Cubic TiNbVMo from first principles

TiNbVMo was modelled from TiNbWMo (F-43m; itself made from TiWMo2 by substitution) by replacing W by V.

How was it computed?
Structure relaxed by PBEsol in a DFT program. Relaxed separately: the machine-learned potential MACE-MPA-0.

Computing times, on virtual CPUs of a shared Intel Xeon (Granite Rapids) server
Method | k-points | One run
PBEsol | 10×10×10 | 16 s on 1 CPU
r2SCAN | 10×10×10 | 21 s on 1 CPU
MACE-MPA-0 | n/a | under 1 s on 1 CPU
One run is the wall time to compute the 4-atom cell from scratch, at fixed geometry with those k-points, plus any analysis of its bands, orbitals and charges, which differs between methods.

PBEsol: This metal's shear constants change too much with the k-mesh or smearing to give. The plasma energy is the unscreened one, from the bands' slopes on the Fermi surface, which was sampled on a fine grid of its own, and not on the k-mesh. It is not the plasmon's energy, which is shifted by transitions between bands. Among metals that have been measured, Drude fits to optical data mostly come within 10% of such values for simple and noble metals. They are up to about 40% lower for transition metals and their compounds, and lower still for strongly correlated ones. The product ρλ of resistivity and mean free path follows from the Fermi surface alone, which was sampled on a fine grid of its own, and not on the k-mesh. It assumes one mean free path λ for all electrons, and gives neither ρ nor λ by itself. The smaller it is, the less resistivity a thin film's or wire's surfaces add. As a guide to real films it is rough: among metals that have been measured, fits to resistivity against thickness match it for some, and are larger for most, at times tenfold.

Where are the atoms?
The crystal is cubic (F-43m). Its primitive cell in extended XYZ format, in Å:
4
Lattice="0 3.1232 3.1232 3.1232 0 3.1232 3.1232 3.1232 0" pbc="T T T"
Ti 3.123 3.123 3.123
Nb 4.685 4.685 4.685
Mo 1.562 1.562 1.562
V 0 0 0

What is known of its stability?
At 0 K, PBEsol finds no imaginary vibration at the zone centre, though MACE-MPA-0 finds it unstable against strain.

What does the calculation predict?
Formation energy (eV/atom): PBEsol gives 0.006, MACE-MPA-0 gives 0.014
Volume per atom (Å³): PBEsol gives 15.23, MACE-MPA-0 gives 15.83
Drude plasma energy (mean over directions), in eV: PBEsol gives 7.54
Resistivity times mean free path, ρλ (mean over directions), in 10⁻¹⁶ Ω m²: PBEsol gives 4.33

It has no band gap in PBEsol, and the states at the Fermi level are mainly V d, Ti d and Nb d.